Relaxed structures: CaMg6Cu6

One point defect at a time was put into CaMg6Cu6: Mg vacancy (site 3 of 3); Cu vacancy (site 1 of 2); Cu vacancy (site 2 of 2). The perfect cell has 26 atoms. Its lattice was held, and the atoms relaxed.

CaMg6Cu6 (C2/m), relaxed in r2SCAN:
{"group": "C2/m", "cell": {"a": 10.507, "b": 9.162, "c": 5.187, "beta": 119.58}, "sites": [["Ca", "2a", 0, 0, 0], ["Cu", "4e", 0.25, 0.25, 0], ["Cu", "4f", 0.25, 0.25, 0.5], ["Cu", "4i", 0.2324, 0, 0.7323], ["Mg", "4g", 0, 0.3477, 0], ["Mg", "4h", 0, 0.1904, 0.5], ["Mg", "4i", 0.1622, 0.5, 0.6624]]}

CaMg6Cu6 (C2/m), relaxed in PBEsol:
{"group": "C2/m", "cell": {"a": 10.465, "b": 9.109, "c": 5.166, "beta": 119.58}, "sites": [["Ca", "2a", 0, 0, 0], ["Cu", "4e", 0.25, 0.25, 0], ["Cu", "4f", 0.25, 0.25, 0.5], ["Cu", "4i", 0.2332, 0, 0.7332], ["Mg", "4g", 0, 0.3469, 0], ["Mg", "4h", 0, 0.1887, 0.5], ["Mg", "4i", 0.1633, 0.5, 0.6635]]}

A neutral Mg vacancy (site 3 of 3) in CaMg6Cu6 (C2/m), 26-atom cell, relaxed in r2SCAN:
25
Lattice="-2.5935 4.5685 4.5811 2.5935 -4.5685 4.5811 7.7804 4.5685 4.5811" pbc="T T T"
Cu -1.269 2.248 2.279
Mg 0.052 -0.011 3.231
Mg 2.564 -1.507 4.502
Mg 2.623 1.507 4.502
Cu 0.009 2.355 4.538
Cu 5.186 2.391 4.591
Ca -2.19 4.553 4.783
Ca 2.19 4.584 4.783
Mg 5.257 0.039 6.051
Mg 5.187 4.569 6.237
Cu 3.934 -2.271 6.824
Cu -1.276 2.266 6.826
Cu 1.253 2.271 6.824
Cu 3.862 2.321 6.861
Cu 6.531 2.321 6.855
Cu 3.843 6.816 6.855
Mg 2.593 0 7.194
Mg 7.78 0 7.62
Mg 2.541 4.579 7.812
Cu 2.584 2.214 9.119
Mg 5.214 3.088 9.137
Mg 5.16 6.049 9.137
Cu 7.782 2.177 9.172
Mg 7.71 4.53 10.632
Cu 3.869 2.303 11.407

A neutral Mg vacancy (site 3 of 3) in CaMg6Cu6 (C2/m), 26-atom cell, relaxed in PBEsol:
25
Lattice="-2.5828 4.5504 4.5544 2.5828 -4.5504 4.5544 7.7484 4.5504 4.5544" pbc="T T T"
Cu -1.266 2.24 2.261
Mg 0.056 -0.004 3.21
Mg 2.556 -1.511 4.473
Mg 2.61 1.511 4.473
Cu 0.009 2.355 4.512
Cu 5.165 2.369 4.562
Ca -2.164 4.535 4.769
Ca 2.164 4.566 4.769
Mg 5.238 0.033 6.029
Mg 5.166 4.55 6.183
Cu 3.914 -2.269 6.777
Cu -1.274 2.267 6.78
Cu 1.252 2.269 6.777
Cu 3.849 2.31 6.815
Cu 6.503 2.313 6.813
Cu 3.828 6.788 6.813
Mg 2.583 0 7.167
Mg 7.748 0 7.589
Mg 2.526 4.555 7.764
Cu 2.574 2.195 9.066
Cu 7.749 2.181 9.117
Mg 5.191 3.065 9.079
Mg 5.14 6.036 9.079
Mg 7.676 4.518 10.584
Cu 3.857 2.284 11.334

A neutral Cu vacancy (site 1 of 2) in CaMg6Cu6 (C2/m), 26-atom cell, relaxed in r2SCAN:
25
Lattice="-2.5935 4.5685 4.5811 2.5935 -4.5685 4.5811 7.7804 4.5685 4.5811" pbc="T T T"
Mg 0.018 -0.025 3.155
Ca 2.524 -4.258 4.581
Mg 2.586 -1.244 4.581
Mg 2.458 1.714 4.581
Cu 5.181 2.378 4.581
Mg 5.168 -0.056 5.986
Mg 0.018 -0.025 6.007
Mg 0.008 4.376 6.246
Mg 5.182 4.48 6.342
Cu 3.896 -2.393 6.692
Cu 1.296 6.775 6.85
Cu 3.889 2.207 6.894
Cu 6.482 2.221 6.877
Cu 3.888 6.79 6.866
Cu 9.073 2.196 7.031
Cu 1.302 2.175 7.051
Mg 7.775 -0.089 7.401
Mg 2.601 -0.192 7.498
Mg 2.575 4.513 7.757
Ca 5.259 0.319 9.162
Cu 2.67 2.057 9.162
Cu 7.715 2.121 9.162
Mg 5.192 3.301 9.162
Mg 5.316 6.277 9.162
Cu 9.073 2.196 11.293

A neutral Cu vacancy (site 1 of 2) in CaMg6Cu6 (C2/m), 26-atom cell, relaxed in PBEsol:
25
Lattice="-2.5828 4.5504 4.5544 2.5828 -4.5504 4.5544 7.7484 4.5504 4.5544" pbc="T T T"
Mg 0.017 -0.024 3.128
Ca 2.52 -4.2 4.554
Mg 2.573 -1.217 4.554
Mg 2.42 1.756 4.554
Cu 5.16 2.335 4.554
Mg 5.148 -0.068 5.963
Mg 0.017 -0.024 5.98
Mg 0.009 4.331 6.174
Mg 5.159 4.447 6.272
Cu 3.879 -2.396 6.641
Cu 6.454 2.201 6.841
Cu 1.292 6.733 6.806
Cu 3.871 6.752 6.822
Cu 3.875 2.183 6.857
Cu 1.297 2.154 7.022
Cu 9.036 2.178 7.001
Mg 7.742 -0.103 7.391
Mg 2.591 -0.219 7.489
Mg 2.565 4.483 7.7
Ca 5.23 0.367 9.109
Cu 2.666 2.052 9.109
Cu 7.677 2.119 9.109
Mg 5.172 3.312 9.109
Mg 5.321 6.297 9.109
Cu 9.036 2.178 11.217

A neutral Cu vacancy (site 2 of 2) in CaMg6Cu6 (C2/m), 26-atom cell, relaxed in r2SCAN:
25
Lattice="-2.5935 4.5685 4.5811 2.5935 -4.5685 4.5811 7.7804 4.5685 4.5811" pbc="T T T"
Mg -0.019 0.053 3.18
Mg 2.624 -1.496 4.612
Mg 2.563 1.496 4.55
Cu 5.173 2.453 4.558
Cu -0.084 2.451 4.662
Mg 5.206 -0.053 5.983
Mg 0.015 0.01 5.96
Mg -0.02 4.637 6.312
Mg 5.203 4.564 6.329
Cu 3.907 2.259 6.825
Cu 1.297 2.284 6.872
Cu 6.484 2.284 6.872
Cu 9.06 2.31 6.918
Cu 3.89 6.853 6.872
Cu 6.413 6.878 6.916
Mg 2.614 -0.068 7.432
Mg 7.765 0.004 7.414
Mg 2.579 4.558 7.783
Cu 2.677 2.118 9.081
Mg 5.216 3.109 9.144
Ca 5.169 9.081 9.109
Ca 5.204 0.056 9.215
Cu 7.794 2.116 9.185
Mg 5.158 6.028 9.18
Cu 3.961 2.259 11.409

A neutral Cu vacancy (site 2 of 2) in CaMg6Cu6 (C2/m), 26-atom cell, relaxed in PBEsol:
25
Lattice="-2.5828 4.5504 4.5544 2.5828 -4.5504 4.5544 7.7484 4.5504 4.5544" pbc="T T T"
Cu 1.276 -2.249 2.328
Mg -0.017 0.062 3.15
Mg 2.544 1.509 4.507
Cu 5.151 2.433 4.532
Mg 2.622 -1.509 4.602
Cu -0.086 2.438 4.637
Mg 0.013 0.012 5.931
Mg 5.182 -0.062 5.959
Mg 5.182 4.548 6.274
Mg -0.025 4.621 6.266
Cu 3.89 2.249 6.781
Cu 1.291 2.275 6.832
Cu 6.457 2.275 6.832
Cu 3.874 6.826 6.832
Cu 6.383 6.854 6.88
Mg 2.608 -0.071 7.397
Mg 7.732 0.003 7.389
Mg 2.57 4.538 7.732
Cu 2.669 2.113 9.026
Cu 7.762 2.117 9.131
Mg 5.197 3.092 9.087
Mg 5.134 6.009 9.131
Ca 5.153 9.035 9.052
Ca 5.178 0.065 9.166
Cu 3.948 2.247 11.337
